Relaxed structures: SeF4

Hydrostatic pressure was applied to SeF4. The atoms and the lattice relaxed at each pressure.

SeF4 (P21), relaxed in rVV10 (doubtful):
{"group": "P2_1", "cell": {"a": 5.294, "b": 5.31, "c": 5.612, "beta": 91.94}, "sites": [["F", "2a", 0.0184, 0.2844, 0.3494], ["F", "2a", 0.0458, 0.8521, 0.1552], ["F", "2a", 0.4239, 0.1514, 0.1511], ["F", "2a", 0.4669, 0.7206, 0.3488], ["Se", "2a", 0.2442, 0.0024, 0.365]]}

SeF4 (P21), relaxed in r2SCAN+D3(BJ) (doubtful: it relaxed to a cell whose proportions differ from the given one's by over 8%):
{"group": "P2_1", "cell": {"a": 5.463, "b": 5.233, "c": 5.666, "beta": 91.93}, "sites": [["F", "2a", 0.1645, 0.1457, 0.0658], ["F", "2a", 0.1647, 0.8487, 0.4124], ["F", "2a", 0.3445, 0.274, 0.4463], ["F", "2a", 0.3487, 0.7223, 0.0449], ["Se", "2a", 0.3748, 0.9984, 0.2465]]}

SeF4 (P21), at 0.5 GPa, relaxed in rVV10 (doubtful):
{"group": "P2_1", "cell": {"a": 5.179, "b": 5.279, "c": 5.553, "beta": 92.13}, "sites": [["F", "2a", 0.0262, 0.2968, 0.3474], ["F", "2a", 0.0319, 0.8603, 0.1516], ["F", "2a", 0.4333, 0.143, 0.1462], ["F", "2a", 0.4567, 0.7083, 0.3467], ["Se", "2a", 0.2435, 0.0025, 0.3627]]}

SeF4 (P21), at 0.5 GPa, relaxed in HSE06+D3(BJ) (doubtful: it relaxed to a cell whose proportions differ from the given one's by over 8%):
{"group": "P2_1", "cell": {"a": 5.201, "b": 5.666, "c": 5.426, "beta": 97.81}, "sites": [["F", "2a", 0.0044, 0.8885, 0.1549], ["F", "2a", 0.0408, 0.2659, 0.3594], ["F", "2a", 0.4088, 0.1297, 0.1692], ["F", "2a", 0.4204, 0.7304, 0.3251], ["Se", "2a", 0.2368, 0.9963, 0.3723]]}

SeF4 (P21), at 1 GPa, relaxed in rVV10 (doubtful):
{"group": "P2_1", "cell": {"a": 5.091, "b": 5.265, "c": 5.51, "beta": 93.91}, "sites": [["F", "2a", 0.0084, 0.8639, 0.1516], ["F", "2a", 0.0204, 0.3027, 0.3449], ["F", "2a", 0.4242, 0.1381, 0.1397], ["F", "2a", 0.4448, 0.7032, 0.344], ["Se", "2a", 0.2374, 0.0029, 0.3608]]}

SeF4 (P21), at 2 GPa, relaxed in rVV10 (doubtful):
{"group": "P2_1", "cell": {"a": 4.958, "b": 5.227, "c": 5.459, "beta": 94.43}, "sites": [["F", "2a", 0.0063, 0.3685, 0.8524], ["F", "2a", 0.0196, 0.3095, 0.3431], ["F", "2a", 0.4294, 0.1347, 0.1349], ["F", "2a", 0.4394, 0.6956, 0.3392], ["Se", "2a", 0.2361, 0.0024, 0.3577]]}
